Computed properties of WMo3Se4Te4 (Pm)

The starting structure is that of MoSe2 (P6_3/mmc), with 1/2 of the Se replaced by Te and 1/4 of the Mo replaced by W in one ordered arrangement.

We optimised the atoms and lattice with plane-wave rev-vdW-DF2 in VASP, keeping the symmetry. We then ran the hybrid HSEsol (VASP) on the result.

Computing times, on virtual CPUs of a shared server
Method | k-points | One run
rev-vdW-DF2 (VASP) | 4×7×2 | 2.8 min on 4 CPUs
HSEsol (VASP) | 2×4×1 | 5.4 min on 4 CPUs
One run is the wall time to compute the 12-atom cell from scratch, at fixed geometry with those k-points, plus any analysis of its bands, orbitals and charges, which differs between methods.

The HSEsol k-mesh misses a band edge, which was reached by a step of 0.18 eV along the rev-vdW-DF2 bands. Spin-orbit coupling is left out of the properties listed below, though the crystal holds Te and W. In rev-vdW-DF2, the conduction edge lies off the points of symmetry and was only roughly located, which at times puts the electron mass 10% or more off.

Monoclinic, Pm (No. 6), with a = 5.916 Å, b = 3.420 Å, c = 13.635 Å, β = 90.0°
Se 1b (0.832, 1/2, 0.6203), 1b (0.169, 1/2, 0.1322), 1a (0.331, 0, 0.6197), 1b (0.170, 1/2, 0.3767)
Mo 1b (0.845, 1/2, 0.2545), 1a (0.666, 0, 0.7398), 1a (0.324, 0, 0.2544)
Te 1a (0.667, 0, 0.1206), 1a (0.667, 0, 0.3889), 1b (0.832, 1/2, 0.8770), 1a (0.332, 0, 0.8771)
W 1b (0.165, 1/2, 0.7388)

Property | rev-vdW-DF2 | HSEsol
Band gap (eV) | 0.63 | 1.09
Formation energy (eV/atom) | −0.409 | n/a
Volume per atom (Å³) | 22.99 | n/a
Harmonic-mean electron mass (m_e) | 0.552 | n/a
Harmonic-mean hole mass (m_e) | 1.58 | n/a

In rev-vdW-DF2 the gap is indirect; the valence edge is mainly Mo d and Se p.